Crystal record: Mg2PbZrO6 (Fm-3m)

Mg2PbZrO6 was derived from Sr2HfZrO6 (Fm-3m) by replacing Hf by Pb, then replacing Sr by Mg.

How was it computed?
PBEsol: plane-wave DFT (VASP), gave the structure
HSE06@PBE: hybrid DFT (GPAW), at the PBEsol geometry
MACE-MPA-0: machine-learned potential, relaxed for itself

Computing times, on virtual CPUs of a shared server
Method | k-points | One run
PBEsol (VASP) | 5×5×5 | not given
HSE06@PBE (GPAW) | 3×3×3 | 2.2 min on 4 CPUs
MACE-MPA-0 | n/a | under 1 s on 1 CPU
One run is the wall time to compute the 10-atom cell from scratch, at fixed geometry with those k-points, plus any analysis of its bands, orbitals and charges, which differs between methods.

A machine-learned potential finds that this structure, once disturbed, distorts and gains at least 660 meV per atom. Spin-orbit coupling is left out of the properties listed below, though the crystal holds Pb.

Where are the atoms?
The crystal is cubic (Fm-3m). Its primitive cell in extended XYZ format, in Å:
10
Lattice="0 4.1143 4.1143 4.1143 0 4.1143 4.1143 4.1143 0" pbc="T T T"
O 2.084 4.114 4.114
O 6.145 4.114 4.114
O 4.114 2.084 4.114
O 4.114 6.145 4.114
O 4.114 4.114 2.084
O 4.114 4.114 6.145
Mg 2.057 2.057 2.057
Mg 6.171 6.171 6.171
Zr 4.114 4.114 4.114
Pb 0 0 0

Zr has 6 O at 2.03 Å; Pb has 6 O at 2.08 Å.

What does the calculation predict?
Property | Method and value
Band gap (eV) | PBEsol gives 0.69, HSE06@PBE gives 2.17
Formation energy (eV/atom) | PBEsol gives −1.761, MACE-MPA-0 gives −1.784
Volume per atom (Å³) | PBEsol gives 13.93, MACE-MPA-0 gives 14.35
Highest TO phonon at Γ (cm⁻¹) | PBEsol gives 862, MACE-MPA-0 gives 835

In PBEsol the gap is direct; the valence edge is mainly O p; the conduction edge is mainly Mg s and O s.

What is known of its stability?
At 0 K, PBEsol finds it unstable, with imaginary vibration at the zone centre (down to 303i cm⁻¹).